Relaxed structures: Li4TaBiNb2O12

A uniaxial stress strained Li4TaBiNb2O12 along [0001]. Positive strain is tensile. The atoms and the rest of the lattice relaxed, so that the only stress is the imposed one.

Li4TaBiNb2O12 (R3), -3% uniaxial strain along [0001], relaxed in PBEsol:
{"group": "R3", "cell": {"a": 5.221, "c": 26.967}, "sites": [["Bi", "3a", 0, 0, 0.2512], ["Li", "3a", 0, 0, 0.1099], ["Li", "3a", 0, 0, 0.3641], ["Li", "3a", 0, 0, 0.6086], ["Li", "3a", 0, 0, 0.8604], ["Nb", "3a", 0, 0, 0.0021], ["Nb", "3a", 0, 0, 0.5003], ["O", "9b", 0.034, 0.6948, 0.9691], ["O", "9b", 0.038, 0.3663, 0.2164], ["O", "9b", 0.0475, 0.7044, 0.4663], ["O", "9b", 0.0515, 0.3445, 0.7175], ["Ta", "3a", 0, 0, 0.7516]]}

Li4TaBiNb2O12 (R3), -1.5% uniaxial strain along [0001], relaxed in PBEsol:
{"group": "R3", "cell": {"a": 5.198, "c": 27.384}, "sites": [["Bi", "3a", 0, 0, 0.7485], ["Li", "3a", 0, 0, 0.1402], ["Li", "3a", 0, 0, 0.392], ["Li", "3a", 0, 0, 0.6362], ["Li", "3a", 0, 0, 0.8905], ["Nb", "3a", 0, 0, 0.4995], ["Nb", "3a", 0, 0, 0.9976], ["O", "9b", 0.0051, 0.3008, 0.4503], ["O", "9b", 0.0055, 0.6384, 0.3641], ["O", "9b", 0.0094, 0.628, 0.867], ["O", "9b", 0.0109, 0.3848, 0.6157], ["Ta", "3a", 0, 0, 0.2482]]}

Li4TaBiNb2O12 (R3), +1.5% uniaxial strain along [0001], relaxed in PBEsol:
{"group": "R3", "cell": {"a": 5.154, "c": 28.218}, "sites": [["Bi", "3a", 0, 0, 0.2519], ["Li", "3a", 0, 0, 0.1087], ["Li", "3a", 0, 0, 0.363], ["Li", "3a", 0, 0, 0.6066], ["Li", "3a", 0, 0, 0.8587], ["Nb", "3a", 0, 0, 0.0029], ["Nb", "3a", 0, 0, 0.5007], ["O", "9b", 0.0336, 0.6953, 0.9696], ["O", "9b", 0.037, 0.3653, 0.2164], ["O", "9b", 0.0488, 0.7067, 0.4665], ["O", "9b", 0.0512, 0.3438, 0.718], ["Ta", "3a", 0, 0, 0.7521]]}

Li4TaBiNb2O12 (R3), +3% uniaxial strain along [0001], relaxed in PBEsol:
{"group": "R3", "cell": {"a": 5.134, "c": 28.635}, "sites": [["Bi", "3a", 0, 0, 0.748], ["Li", "3a", 0, 0, 0.1417], ["Li", "3a", 0, 0, 0.3941], ["Li", "3a", 0, 0, 0.6373], ["Li", "3a", 0, 0, 0.8917], ["Nb", "3a", 0, 0, 0.4992], ["Nb", "3a", 0, 0, 0.997], ["O", "9b", 0.0046, 0.6377, 0.3635], ["O", "9b", 0.005, 0.3015, 0.4502], ["O", "9b", 0.0085, 0.626, 0.8667], ["O", "9b", 0.0102, 0.3844, 0.6151], ["Ta", "3a", 0, 0, 0.2478]]}

Li4TaBiNb2O12 (R3), +3% uniaxial strain along [0001], other dimensions held, relaxed in PBEsol:
{"group": "R3", "cell": {"a": 5.176, "c": 28.635}, "sites": [["Bi", "3a", 0, 0, 0.7481], ["Li", "3a", 0, 0, 0.141], ["Li", "3a", 0, 0, 0.3942], ["Li", "3a", 0, 0, 0.6369], ["Li", "3a", 0, 0, 0.8918], ["Nb", "3a", 0, 0, 0.4994], ["Nb", "3a", 0, 0, 0.9971], ["O", "9b", 0.0039, 0.6338, 0.3635], ["O", "9b", 0.0077, 0.6217, 0.8668], ["O", "9b", 0.0081, 0.3019, 0.4502], ["O", "9b", 0.0096, 0.3879, 0.6152], ["Ta", "3a", 0, 0, 0.2479]]}
